Relaxed structures: PdNiZnIn

Films of PdNiZnIn with (110) faces were cut to different thicknesses. Each has the bulk's composition, and bare surfaces. The in-plane lattice was held at the bulk's, and all atoms relaxed.

PdNiZnIn (F-43m), relaxed in PBEsol (our DFT code):
{"group": "F-43m", "cell": {"a": 6.139}, "sites": [["In", "4d", 0.25, 0.25, 0.75], ["Ni", "4a", 0, 0, 0], ["Pd", "4b", 0, 0, 0.5], ["Zn", "4c", 0.25, 0.25, 0.25]]}

PdNiZnIn (F-43m), relaxed in GAM (VASP):
{"group": "F-43m", "cell": {"a": 6.304}, "sites": [["In", "4d", 0.25, 0.25, 0.75], ["Ni", "4a", 0, 0, 0], ["Pd", "4b", 0, 0, 0.5], ["Zn", "4c", 0.25, 0.25, 0.25]]}

The (110) surface of PdNiZnIn (F-43m), 4.3 Å film, relaxed in r2SCAN (our DFT code):
8
Lattice="6.1683 0 0 0 4.3617 0 0 0 15.1705" pbc="T T F"
In 1.659 0 6.199
Zn 4.531 0 6.532
Pd 6.069 2.181 6.545
Ni 3.162 2.181 6.876
Ni 0.078 0 8.295
Pd 2.984 0 8.625
Zn 1.447 2.181 8.638
In 4.743 2.181 8.972

The (110) surface of PdNiZnIn (F-43m), 4.3 Å film, relaxed in PBEsol (our DFT code):
8
Lattice="6.139 0 0 0 4.3409 0 0 0 15.1705" pbc="T T F"
In 1.641 0 6.197
Zn 4.517 0 6.523
Pd 6.039 2.17 6.567
Ni 3.151 2.17 6.867
Ni 0.081 0 8.303
Pd 2.969 0 8.604
Zn 1.448 2.17 8.648
In 4.71 2.17 8.973

The (110) surface of PdNiZnIn (F-43m), 4.3 Å film, relaxed in GAM (VASP):
8
Lattice="6.3038 0 0 0 4.4575 0 0 0 15.1705" pbc="T T F"
In 1.676 0 6.191
Zn 4.646 0 6.509
Pd 6.22 2.229 6.498
Ni 3.218 2.229 6.797
Ni 0.066 0 8.374
Pd 3.068 0 8.672
Zn 1.494 2.229 8.661
In 4.828 2.229 8.98

The (110) surface of PdNiZnIn (F-43m), 6.5 Å film, relaxed in r2SCAN (our DFT code):
12
Lattice="6.1683 0 0 0 4.3617 0 0 0 17.3409" pbc="T T F"
In 1.612 0 6.213
Zn 4.612 0 6.555
Pd 0.029 2.181 6.569
Ni 3.03 2.181 6.707
Ni 0.088 0 8.67
Pd 2.963 0 8.67
Zn 1.503 2.181 8.67
In 4.639 2.181 8.67
Ni 3.03 2.181 10.634
Zn 4.612 0 10.785
Pd 0.029 2.181 10.772
In 1.612 0 11.128

The (110) surface of PdNiZnIn (F-43m), 6.5 Å film, relaxed in PBEsol (our DFT code):
12
Lattice="6.139 0 0 0 4.3409 0 0 0 17.3409" pbc="T T F"
In 1.6 0 6.229
Zn 4.59 0 6.557
Pd 0.026 2.17 6.576
Ni 3.019 2.17 6.715
Ni 0.09 0 8.67
Pd 2.951 0 8.67
Zn 1.495 2.17 8.67
In 4.618 2.17 8.67
Ni 3.019 2.17 10.626
Zn 4.59 0 10.784
Pd 0.026 2.17 10.765
In 1.6 0 11.112

The (110) surface of PdNiZnIn (F-43m), 6.5 Å film, relaxed in GAM (VASP):
12
Lattice="6.3038 0 0 0 4.4575 0 0 0 17.3409" pbc="T T F"
In 1.63 0 6.225
Zn 4.706 0 6.506
Pd 0 2.229 6.46
Ni 3.128 2.229 6.637
Ni 0.083 0 8.67
Pd 3.062 0 8.67
Zn 1.53 2.229 8.67
In 4.765 2.229 8.67
Ni 3.128 2.229 10.704
Zn 4.706 0 10.835
Pd 0 2.229 10.88
In 1.63 0 11.116

The (110) surface of PdNiZnIn (F-43m), 8.7 Å film, relaxed in r2SCAN (our DFT code):
16
Lattice="6.1683 0 0 0 4.3617 0 0 0 19.5114" pbc="T T F"
In 1.624 0 6.135
Zn 4.634 0 6.545
Pd 0.082 2.181 6.599
Ni 2.982 2.181 6.718
Ni 0.059 0 8.631
Pd 2.992 0 8.624
Zn 1.512 2.181 8.743
In 4.621 2.181 8.671
In 1.536 0 10.84
Zn 4.596 0 10.769
Ni 3.143 2.181 10.88
Pd 6.077 2.181 10.887
Ni 6.066 0 12.794
Pd 3.166 0 12.912
Zn 1.55 2.181 12.966
In 4.708 2.181 13.377

The (110) surface of PdNiZnIn (F-43m), 8.7 Å film, relaxed in PBEsol (our DFT code):
16
Lattice="6.139 0 0 0 4.3409 0 0 0 19.5114" pbc="T T F"
In 1.61 0 6.153
Zn 4.614 0 6.547
Pd 0.077 2.17 6.62
Ni 2.973 2.17 6.736
Ni 0.061 0 8.624
Pd 2.979 0 8.614
In 4.6 2.17 8.689
Zn 1.504 2.17 8.756
In 1.53 0 10.823
Zn 4.574 0 10.756
Ni 3.13 2.17 10.888
Pd 6.049 2.17 10.897
Ni 6.042 0 12.776
Pd 3.146 0 12.891
Zn 1.545 2.17 12.964
In 4.679 2.17 13.358

The (110) surface of PdNiZnIn (F-43m), 8.7 Å film, relaxed in GAM (VASP):
16
Lattice="6.3038 0 0 0 4.4575 0 0 0 19.5114" pbc="T T F"
In 1.633 0 6.135
Zn 4.714 0 6.442
Pd 0.015 2.229 6.469
Ni 3.12 2.229 6.604
Ni 0.049 0 8.58
Pd 3.095 0 8.59
Zn 1.552 2.229 8.687
In 4.734 2.229 8.679
In 1.582 0 10.832
Zn 4.704 0 10.825
Ni 3.201 2.229 10.932
Pd 6.246 2.229 10.922
Ni 6.272 0 12.907
Pd 3.167 0 13.042
Zn 1.562 2.229 13.07
In 4.784 2.229 13.377

The (110) surface of PdNiZnIn (F-43m), 10.9 Å film, relaxed in r2SCAN (our DFT code):
20
Lattice="6.1683 0 0 0 4.3617 0 0 0 21.6819" pbc="T T F"
In 1.631 0 6.196
Zn 4.614 0 6.528
Pd 0.047 2.181 6.571
Ni 3.023 2.181 6.713
Ni 0.057 0 8.579
Pd 3.024 0 8.664
Zn 1.522 2.181 8.691
In 4.631 2.181 8.686
In 1.498 0 10.841
Zn 4.613 0 10.841
Ni 3.075 2.181 10.841
Pd 6.146 2.181 10.841
Pd 3.024 0 13.017
Zn 1.522 2.181 12.991
In 4.631 2.181 12.996
Ni 0.057 0 13.103
Ni 3.023 2.181 14.969
Pd 0.047 2.181 15.111
Zn 4.614 0 15.154
In 1.631 0 15.486

The (110) surface of PdNiZnIn (F-43m), 10.9 Å film, relaxed in PBEsol (our DFT code):
20
Lattice="6.139 0 0 0 4.3409 0 0 0 21.6819" pbc="T T F"
In 1.616 0 6.219
Zn 4.594 0 6.537
Pd 0.042 2.17 6.593
Ni 3.013 2.17 6.728
Ni 0.058 0 8.596
Pd 3.008 0 8.664
Zn 1.515 2.17 8.702
In 4.608 2.17 8.7
In 1.499 0 10.841
Zn 4.589 0 10.841
Ni 3.062 2.17 10.841
Pd 6.121 2.17 10.841
Pd 3.008 0 13.018
Zn 1.515 2.17 12.98
In 4.608 2.17 12.982
Ni 0.058 0 13.086
Ni 3.013 2.17 14.954
Zn 4.594 0 15.145
Pd 0.042 2.17 15.089
In 1.616 0 15.463

The (110) surface of PdNiZnIn (F-43m), 10.9 Å film, relaxed in GAM (VASP):
20
Lattice="6.3038 0 0 0 4.4575 0 0 0 21.6819" pbc="T T F"
In 1.641 0 6.157
Zn 4.704 0 6.423
Pd 0.001 2.229 6.419
Ni 3.135 2.229 6.577
Ni 0.044 0 8.544
Pd 3.107 0 8.607
Zn 1.555 2.229 8.624
In 4.741 2.229 8.649
In 1.552 0 10.841
Zn 4.729 0 10.841
Pd 0.004 2.229 10.841
Ni 3.137 2.229 10.841
In 4.741 2.229 13.033
Ni 0.044 0 13.137
Pd 3.107 0 13.075
Zn 1.555 2.229 13.058
Ni 3.135 2.229 15.105
Zn 4.704 0 15.258
Pd 0.001 2.229 15.262
In 1.641 0 15.525
